Crystal record: Zr2As2S (P-3m1)

This crystal was modelled from Zr2N2S (P-3m1) by replacing N by As.

How was it computed?
The geometry is from r2SCAN (VASP, 520 eV cutoff) under symmetry constraints. Single-point runs followed with the hybrid HSE03 (VASP). Values from PBEsol (VASP) follow a separate relaxation.

Computing times, on virtual CPUs of a shared server
Method | k-points | One run
r2SCAN (VASP) | 11×11×6 | not given
r2SCAN (GPAW) | 11×11×6 | 5.3 min on 8 CPUs
PBEsol (VASP) | 11×11×6 | not given
r2SCAN+rVV10 (VASP) | 11×11×6 | not given
HSE03 (VASP) | 6×6×3 | not given
One run is the wall time to compute the 5-atom cell from scratch, at fixed geometry with those k-points, plus any analysis of its bands, orbitals and charges, which differs between methods.

An atom moved by 1.0 Å as the cell relaxed, so its bonds may not be those that it was built with. The cell's proportions changed by 36% as it relaxed. A machine-learned potential finds that this structure, once disturbed, distorts and gains at least 74 meV per atom. The HSE03 k-mesh misses a band edge, which was reached by a step of 0.14 eV along the r2SCAN bands. The formation energy's elemental references include the S8 molecule. In r2SCAN, the conduction edge lies off the points of symmetry and was only roughly located, which at times puts the electron mass 10% or more off. In r2SCAN, the valence edge lies off the points of symmetry and was only roughly located, which at times puts the hole mass 10% or more off.

Where are the atoms?
The crystal is trigonal (P-3m1). Its primitive cell in POSCAR format:
Zr2As2S
1.0
3.7943 0 0
-1.8971 3.286 0
0 0 9.6899
As S Zr
2 1 2
Direct
0.3333 0.6667 0.3244
0.6667 0.3333 0.6756
0 0 0
0.6667 0.3333 0.1791
0.3333 0.6667 0.8209

What is known of its stability?
At 0 K, PBEsol finds it unstable against strain.

What does the calculation predict?
Property | Method and value
Band gap (eV) | r2SCAN gives 0.71, HSE03 gives 0.83, PBEsol gives 0.00
Formation energy (eV/atom) | r2SCAN gives −1.042, PBEsol gives −0.866
Volume per atom (Å³) | r2SCAN gives 24.16, PBEsol gives 21.14
Harmonic-mean electron mass (m_e) | r2SCAN gives 0.502
Harmonic-mean hole mass (m_e) | r2SCAN gives 0.46

In r2SCAN the gap is indirect; the valence edge is mainly As p, Zr d and S p; the conduction edge is mainly Zr d and As p. All-electron WC in the program FLEUR disagrees on the harmonic-mean hole mass, giving 0.26 m_e.